Relaxed structures: Rb2NbCl6

In Rb2NbCl6, one Nb atom in 4 was replaced by Sb or Bi. All runs used one cell of 36 atoms, in which the atoms and the lattice relaxed.

Rb2NbCl6 (Fm-3m), relaxed in r2SCAN+SOC (our DFT code):
{"group": "Fm-3m", "cell": {"a": 10.069}, "sites": [["Cl", "24e", 0, 0, 0.2401], ["Nb", "4a", 0, 0, 0], ["Rb", "8c", 0.25, 0.25, 0.25]]}

Rb2NbCl6 (Fm-3m), relaxed in HSE03 (our DFT code):
{"group": "Fm-3m", "cell": {"a": 10.226}, "sites": [["Cl", "24e", 0, 0, 0.2355], ["Nb", "4a", 0, 0, 0], ["Rb", "8c", 0.25, 0.25, 0.25]]}

Sb substituting for Nb in Rb2NbCl6 (Fm-3m), 1 in 4, relaxed in r2SCAN (our DFT code):
{"group": "Pm-3m", "cell": {"a": 10.17}, "sites": [["Cl", "6e", 0, 0, 0.2602], ["Cl", "6f", 0.2368, 0.5, 0.5], ["Cl", "12h", 0, 0.2643, 0.5], ["Nb", "3c", 0, 0.5, 0.5], ["Rb", "8g", 0.2419, 0.2419, 0.2419], ["Sb", "1a", 0, 0, 0]]}

Sb substituting for Nb in Rb2NbCl6 (Fm-3m), 1 in 4, relaxed in PBEsol (our DFT code):
{"group": "Pm-3m", "cell": {"a": 10.067}, "sites": [["Cl", "6e", 0, 0, 0.2614], ["Cl", "6f", 0.2376, 0.5, 0.5], ["Cl", "12h", 0, 0.2631, 0.5], ["Nb", "3c", 0, 0.5, 0.5], ["Rb", "8g", 0.2414, 0.2414, 0.2414], ["Sb", "1a", 0, 0, 0]]}

Sb substituting for Nb in Rb2NbCl6 (Fm-3m), 1 in 4, relaxed in vdW-DF3-opt1 (Quantum ESPRESSO):
{"group": "Pm-3m", "cell": {"a": 9.922}, "sites": [["Cl", "6e", 0, 0, 0.2656], ["Cl", "6f", 0.2424, 0.5, 0.5], ["Cl", "12h", 0, 0.2592, 0.5], ["Nb", "3c", 0, 0.5, 0.5], ["Rb", "8g", 0.2438, 0.2438, 0.2438], ["Sb", "1a", 0, 0, 0]]}

Sb substituting for Nb in Rb2NbCl6 (Fm-3m), 1 in 4, relaxed in r2SCAN+SOC (our DFT code):
{"group": "Pm-3m", "cell": {"a": 10.168}, "sites": [["Cl", "6e", 0, 0, 0.2602], ["Cl", "6f", 0.2369, 0.5, 0.5], ["Cl", "12h", 0, 0.2643, 0.5], ["Nb", "3c", 0, 0.5, 0.5], ["Rb", "8g", 0.242, 0.242, 0.242], ["Sb", "1a", 0, 0, 0]]}

Sb substituting for Nb in Rb2NbCl6 (Fm-3m), 1 in 4, relaxed in HSE06 (our DFT code):
{"group": "Pm-3m", "cell": {"a": 10.342}, "sites": [["Cl", "6e", 0, 0, 0.2557], ["Cl", "6f", 0.2315, 0.5, 0.5], ["Cl", "12h", 0, 0.2692, 0.5], ["Nb", "3c", 0, 0.5, 0.5], ["Rb", "8g", 0.2399, 0.2399, 0.2399], ["Sb", "1a", 0, 0, 0]]}

Bi substituting for Nb in Rb2NbCl6 (Fm-3m), 1 in 4, relaxed in r2SCAN (our DFT code):
{"group": "Pm-3m", "cell": {"a": 10.196}, "sites": [["Bi", "1a", 0, 0, 0], ["Cl", "6e", 0, 0, 0.2646], ["Cl", "6f", 0.2363, 0.5, 0.5], ["Cl", "12h", 0, 0.265, 0.5], ["Nb", "3c", 0, 0.5, 0.5], ["Rb", "8g", 0.2425, 0.2425, 0.2425]]}

Bi substituting for Nb in Rb2NbCl6 (Fm-3m), 1 in 4, relaxed in PBEsol (our DFT code):
{"group": "Pm-3m", "cell": {"a": 10.09}, "sites": [["Bi", "1a", 0, 0, 0], ["Cl", "6e", 0, 0, 0.2661], ["Cl", "6f", 0.2372, 0.5, 0.5], ["Cl", "12h", 0, 0.2638, 0.5], ["Nb", "3c", 0, 0.5, 0.5], ["Rb", "8g", 0.242, 0.242, 0.242]]}

Bi substituting for Nb in Rb2NbCl6 (Fm-3m), 1 in 4, relaxed in vdW-DF3-opt1 (Quantum ESPRESSO):
{"group": "Pm-3m", "cell": {"a": 9.947}, "sites": [["Bi", "1a", 0, 0, 0], ["Cl", "6e", 0, 0, 0.27], ["Cl", "6f", 0.2419, 0.5, 0.5], ["Cl", "12h", 0, 0.2599, 0.5], ["Nb", "3c", 0, 0.5, 0.5], ["Rb", "8g", 0.2443, 0.2443, 0.2443]]}

Bi substituting for Nb in Rb2NbCl6 (Fm-3m), 1 in 4, relaxed in r2SCAN+SOC (our DFT code):
{"group": "Pm-3m", "cell": {"a": 10.195}, "sites": [["Bi", "1a", 0, 0, 0], ["Cl", "6e", 0, 0, 0.265], ["Cl", "6f", 0.2364, 0.5, 0.5], ["Cl", "12h", 0, 0.265, 0.5], ["Nb", "3c", 0, 0.5, 0.5], ["Rb", "8g", 0.2426, 0.2426, 0.2426]]}

Bi substituting for Nb in Rb2NbCl6 (Fm-3m), 1 in 4, relaxed in HSE06 (our DFT code):
{"group": "Pm-3m", "cell": {"a": 10.367}, "sites": [["Bi", "1a", 0, 0, 0], ["Cl", "6e", 0, 0, 0.2601], ["Cl", "6f", 0.2311, 0.5, 0.5], ["Cl", "12h", 0, 0.2698, 0.5], ["Nb", "3c", 0, 0.5, 0.5], ["Rb", "8g", 0.2407, 0.2407, 0.2407]]}

Bi substituting for Nb in Rb2NbCl6 (Fm-3m), 1 in 4, relaxed in HSE03 (our DFT code):
{"group": "Pm-3m", "cell": {"a": 10.37}, "sites": [["Bi", "1a", 0, 0, 0], ["Cl", "6e", 0, 0, 0.2602], ["Cl", "6f", 0.2312, 0.5, 0.5], ["Cl", "12h", 0, 0.2698, 0.5], ["Nb", "3c", 0, 0.5, 0.5], ["Rb", "8g", 0.2407, 0.2407, 0.2407]]}
